Relaxed structures: LaPdCuSn2

Films of LaPdCuSn2 were cut with (010) or (100) faces. Each has the bulk's composition, and bare surfaces. Indices refer to the conventional cell of the ordered crystal (P21/m). The in-plane lattice was held at the bulk's, and all atoms relaxed.

The (100) surface of LaPdCuSn2 (P21/m), 9.1 Å film, relaxed in r2SCAN:
20
Lattice="4.5077 0 0 0 10.7892 0 0 0 20.3003" pbc="T T F"
Sn 1.127 1.017 6.462
Sn 3.381 5.295 6.536
Pd 1.127 3.718 6.763
La 1.127 7.977 7.048
Cu 3.381 10.63 7.128
La 3.381 2.423 8.804
Cu 1.127 10.568 8.78
Sn 1.127 5.164 8.961
Pd 3.381 6.625 9.004
Sn 3.381 9.244 9.304
Sn 1.127 1.178 10.996
Pd 1.127 3.798 11.296
Sn 3.381 5.259 11.339
La 1.127 7.999 11.496
Cu 3.381 10.644 11.52
Cu 1.127 10.582 13.173
La 3.381 2.445 13.252
Pd 3.381 6.705 13.537
Sn 1.127 5.127 13.764
Sn 3.381 9.406 13.838

The (100) surface of LaPdCuSn2 (P21/m), 9.1 Å film, relaxed in PBEsol:
20
Lattice="4.4551 0 0 0 10.6227 0 0 0 20.3003" pbc="T T F"
Sn 1.114 1.006 6.433
Sn 3.341 5.215 6.541
Pd 1.114 3.66 6.767
La 1.114 7.869 7.075
Cu 3.341 10.436 7.131
Cu 1.114 10.408 8.742
La 3.341 2.369 8.81
Sn 1.114 5.069 8.979
Pd 3.341 6.533 8.99
Sn 3.341 9.123 9.346
Sn 1.114 1.139 10.954
Pd 1.114 3.728 11.311
Sn 3.341 5.193 11.321
La 1.114 7.893 11.49
Cu 3.341 10.476 11.558
La 3.341 2.392 13.226
Cu 1.114 10.448 13.169
Pd 3.341 6.602 13.533
Sn 1.114 5.047 13.759
Sn 3.341 9.256 13.867
